Mo2RuAl (Immm)

The starting structure is a calculated one from the Alexandria database (agm003169257).

Structure relaxed by r2SCAN in our DFT code. Relaxed separately: the hybrid HSE06 (our DFT code).

Computing times, on virtual CPUs of a shared AMD EPYC server
Method | k-points | One run
r2SCAN (our DFT code) | 12×12×12 | 42 s on 1 CPU
MS2 (VASP) | 12×12×12 | not given
MS0 (VASP) | 12×12×12 | not given
HSE06 (our DFT code) | 10×10×10 | 63 s on 6 CPUs
PBEsol+DMFT (w2dynamics) | 12×12×12 | not given
One run is the wall time to compute the 4-atom cell from scratch, at fixed geometry with those k-points, plus any analysis of its bands, orbitals and charges, which differs between methods. DMFT's k-points and times are for primitive cells, which can have fewer atoms, and one run covers its bands and all the iterations of its loop.

The plasma energy is the unscreened one, from the bands' slopes on the Fermi surface, which was sampled on a fine grid of its own, and not on the k-mesh. It is not the plasmon's energy, which is shifted by transitions between bands. Among metals that have been measured, Drude fits to optical data mostly come within 10% of such values for simple and noble metals. They are up to about 40% lower for transition metals and their compounds, and lower still for strongly correlated ones. The mean over directions is a root mean square. The resistivity is only the part that phonons cause in a perfect, ordered crystal, by the Boltzmann equation with harmonic phonons and no thermal expansion. In tests, half of 74 compounds measured 1.1 to 2 times r2SCAN's value, or 1.2 to 2.1 times PBEsol's, in part from their defects. A quarter measured more, carbides often several times as much, and a few about a third less than was computed. The mean over directions is the inverse of the mean conductivity, and is near a polycrystal's value. HSE06 tends to make a metal's bands too wide and its moments too large, so a GGA is often nearer to measurement.

The crystal is orthorhombic (Immm). Its primitive cell in extended XYZ format, in Å:
4
Lattice="-3.1116 0 0 0 4.1944 0 1.5558 -2.0972 -4.4527" pbc="T T T"
Al 0 2.097 0
Mo -1.556 2.097 -2.259
Mo 0 0 -2.194
Ru -1.556 0 0

At 0 K, r2SCAN finds no imaginary vibration in a supercell of 256 atoms.

Method | Formation energy (eV/atom) | Volume per atom (Å³) | Resistivity from phonons at 300 K (mean over directions), in μΩ cm | Drude plasma energy (mean over directions), in eV
r2SCAN | −0.321 | 14.53 | 11.6 | 5.77
HSE06 | −0.357 | 14.33 | n/a | n/a

It has no band gap in r2SCAN, and the states at the Fermi level are mainly Mo d and Ru d. It has none in HSE06 either. Dynamical mean-field theory (PBEsol+DMFT in w2dynamics; U = 3.2 eV and J = 0.53 eV on Mo d; U = 4.7 eV and J = 0.62 eV on Ru d) describes the paramagnet at 600 K. Such results depend on U and J. The paramagnet is a Fermi liquid. It has a mass enhancement of 1.1 and no large unscreened d moment.